Relaxed structures: ScTiGe

Superlattices of ScTiGe and ScTiGa were built with (001) interfaces. Each has n planes of Ge and then n of Ga, and n was varied. Indices refer to the conventional cell of the ordered crystal (P4/nmm). Each stands free: its atoms and lattice relaxed, so the two kinds of layer share one in-plane lattice. The two pure crystals are given unstrained, in the same structure.

ScTiGe (P4/nmm), relaxed in rSCAN (VASP):
{"group": "P4/nmm", "origin": 2, "cell": {"a": 3.9, "c": 7.299}, "sites": [["Ge", "2c", 0.25, 0.25, 0.2625], ["Sc", "2c", 0.25, 0.25, 0.6573], ["Ti", "2a", 0.25, 0.75, 0]]}

Sc2Ti2GaGe (P4mm), 1 + 1 superlattice, spin-polarized, relaxed in PBEsol (VASP):
{"group": "P4mm", "cell": {"a": 3.866, "c": 7.311}, "sites": [["Ga", "1b", 0.5, 0.5, 0.7356], ["Ge", "1a", 0, 0, 0.2616], ["Sc", "1a", 0, 0, 0.6569], ["Sc", "1b", 0.5, 0.5, 0.3441], ["Ti", "2c", 0, 0.5, 0.0009]]}

Sc2Ti2GaGe (P4mm), 1 + 1 superlattice, spin-polarized, relaxed in rSCAN (VASP):
{"group": "P4mm", "cell": {"a": 3.91, "c": 7.385}, "sites": [["Ga", "1b", 0.5, 0.5, 0.7334], ["Ge", "1a", 0, 0, 0.2625], ["Sc", "1a", 0, 0, 0.6561], ["Sc", "1b", 0.5, 0.5, 0.3459], ["Ti", "2c", 0, 0.5, 0.0011]]}

Sc2Ti2GaGe (P4/nmm), 2 + 2 superlattice, relaxed in PBEsol (VASP):
{"group": "P4/nmm", "origin": 2, "cell": {"a": 3.868, "c": 14.612}, "sites": [["Ga", "2c", 0.25, 0.25, 0.6323], ["Ge", "2c", 0.25, 0.25, 0.13], ["Sc", "2c", 0.25, 0.25, 0.3276], ["Sc", "2c", 0.25, 0.25, 0.8283], ["Ti", "2a", 0.25, 0.75, 0], ["Ti", "2b", 0.25, 0.75, 0.5]]}

ScTiGa (P4/nmm), spin-polarized, relaxed in PBEsol (VASP):
{"group": "P4/nmm", "origin": 2, "cell": {"a": 3.884, "c": 7.346}, "sites": [["Ga", "2c", 0.25, 0.25, 0.2608], ["Sc", "2c", 0.25, 0.25, 0.6555], ["Ti", "2a", 0.25, 0.75, 0]]}
